Relaxed structures: KRb3Ni2O4

Biaxial strain was applied to KRb3Ni2O4 in the (001) plane. Positive strain is tensile. Indices refer to the conventional cell of the ordered crystal (Amm2). On the tetragonal axes of the simpler crystal in which K and Rb aren't told apart, (001) is of the type {001}. The atoms and the rest of the lattice relaxed, so that the only stress is the imposed one.

KRb3Ni2O4 (Amm2), -2.4% biaxial strain in the (001) plane, spin-polarized, relaxed in PBE:
{"group": "Amm2", "cell": {"a": 5.792, "b": 5.798, "c": 13.259}, "sites": [["K", "2a", 0, 0, 0.3505], ["Ni", "2a", 0, 0, 0.0023], ["Ni", "2b", 0.5, 0, 0.4971], ["O", "2a", 0, 0, 0.1307], ["O", "2a", 0, 0, 0.8739], ["O", "2b", 0.5, 0, 0.3689], ["O", "2b", 0.5, 0, 0.6252], ["Rb", "2a", 0, 0, 0.6529], ["Rb", "2b", 0.5, 0, 0.1512], ["Rb", "2b", 0.5, 0, 0.8474]]}

KRb3Ni2O4 (Amm2), -1.2% biaxial strain in the (001) plane, spin-polarized, relaxed in PBE:
{"group": "Amm2", "cell": {"a": 5.863, "b": 5.869, "c": 13.16}, "sites": [["K", "2a", 0, 0, 0.3499], ["Ni", "2a", 0, 0, 0.0028], ["Ni", "2b", 0.5, 0, 0.497], ["O", "2a", 0, 0, 0.1322], ["O", "2a", 0, 0, 0.8736], ["O", "2b", 0.5, 0, 0.3679], ["O", "2b", 0.5, 0, 0.626], ["Rb", "2a", 0, 0, 0.6522], ["Rb", "2b", 0.5, 0, 0.1501], ["Rb", "2b", 0.5, 0, 0.8484]]}

KRb3Ni2O4 (Amm2), +1.2% biaxial strain in the (001) plane, spin-polarized, relaxed in PBE:
{"group": "Amm2", "cell": {"a": 6.006, "b": 6.012, "c": 12.999}, "sites": [["K", "2a", 0, 0, 0.3482], ["Ni", "2a", 0, 0, 0.0011], ["Ni", "2b", 0.5, 0, 0.4993], ["O", "2a", 0, 0, 0.132], ["O", "2a", 0, 0, 0.8704], ["O", "2b", 0.5, 0, 0.3686], ["O", "2b", 0.5, 0, 0.6299], ["Rb", "2a", 0, 0, 0.6501], ["Rb", "2b", 0.5, 0, 0.1498], ["Rb", "2b", 0.5, 0, 0.8504]]}

KRb3Ni2O4 (Amm2), +2.4% biaxial strain in the (001) plane, spin-polarized, relaxed in PBE:
{"group": "Amm2", "cell": {"a": 6.077, "b": 6.083, "c": 12.922}, "sites": [["K", "2a", 0, 0, 0.3485], ["Ni", "2a", 0, 0, 0.003], ["Ni", "2b", 0.5, 0, 0.4978], ["O", "2a", 0, 0, 0.1347], ["O", "2a", 0, 0, 0.8715], ["O", "2b", 0.5, 0, 0.3664], ["O", "2b", 0.5, 0, 0.6291], ["Rb", "2a", 0, 0, 0.6504], ["Rb", "2b", 0.5, 0, 0.1486], ["Rb", "2b", 0.5, 0, 0.8501]]}

KRb3Ni2O4 (Amm2), +2.4% biaxial strain in the (001) plane, other dimensions held, spin-polarized, relaxed in PBE:
{"group": "Amm2", "cell": {"a": 6.077, "b": 6.083, "c": 13.068}, "sites": [["K", "2a", 0, 0, 0.3487], ["Ni", "2a", 0, 0, 0.003], ["Ni", "2b", 0.5, 0, 0.4975], ["O", "2a", 0, 0, 0.1333], ["O", "2a", 0, 0, 0.8728], ["O", "2b", 0.5, 0, 0.3674], ["O", "2b", 0.5, 0, 0.6275], ["Rb", "2a", 0, 0, 0.6508], ["Rb", "2b", 0.5, 0, 0.1493], ["Rb", "2b", 0.5, 0, 0.8496]]}
